Crystal record: Mo4AuC2As (P-6m2)

This crystal was built from Ta4AuC2As (P-6m2) by replacing Ta by Mo.

r2SCAN: meta-GGA DFT (our DFT code), gave the structure
PBEsol: plane-wave DFT (our DFT code), relaxed for itself

Computing times, on virtual CPUs of a shared AMD EPYC server
Method | k-points | One run
r2SCAN (our DFT code) | 13×13×3 | 62 s on 1 CPU
PBEsol (our DFT code) | 13×13×3 | 37 s on 1 CPU
SCAN (GPAW) | 13×13×3 | not given
r2SCAN-L (VASP) | 13×13×3 | not given
HSE06 (our DFT code) | 11×11×3 | 38 s on 6 CPUs
One run is the wall time to compute the 8-atom cell from scratch, at fixed geometry with those k-points, plus any analysis of its bands, orbitals and charges, which differs between methods.

The formation energy's elemental references include diamond-cubic C. The resistivity is only the part that phonons cause in a perfect, ordered crystal, by the Boltzmann equation with harmonic phonons and no thermal expansion. In tests, half of 74 compounds measured 1.1 to 2 times r2SCAN's value, or 1.2 to 2.1 times PBEsol's, in part from their defects. A quarter measured more, carbides often several times as much, and a few about a third less than was computed. Spin-orbit coupling is left out, and can matter with Au: in tests with Ta, W, Re, Ir and Pt, leaving it out put the resistivity 4 to 36% low. With a mean free path under about 3 nm a real metal's resistivity begins to saturate. That is left out, and may be why PBEsol puts titanium's and vanadium's about 25% high. Vanadium's is 60% high in r2SCAN, which makes its coupling too strong. The mean over directions is the inverse of the mean conductivity, and is near a polycrystal's value.

Method | Formation energy (eV/atom) | Volume per atom (Å³) | Resistivity from phonons at 300 K (mean over directions), in μΩ cm | Bulk modulus (GPa)
r2SCAN | −0.043 | 13.71 | n/a | n/a
PBEsol | −0.084 | 13.39 | 78.5 | 233

It has no band gap in r2SCAN, and the states at the Fermi level are mainly Mo d. It has none in HSE06 either.

At 0 K, r2SCAN finds no imaginary vibration in a supercell of 400 atoms.

The crystal is hexagonal (P-6m2). Its primitive cell in POSCAR format:
Mo4AuC2As
1.0
3.1728 0 0
-1.5864 2.7477 0
0 0 12.578
C As Mo Au
2 1 4 1
Direct
0.6667 0.3333 0.2566
0.6667 0.3333 0.7434
0.3333 0.6667 0.5
0 0 0.35
0 0 0.65
0.3333 0.6667 0.1785
0.3333 0.6667 0.8215
0 0 0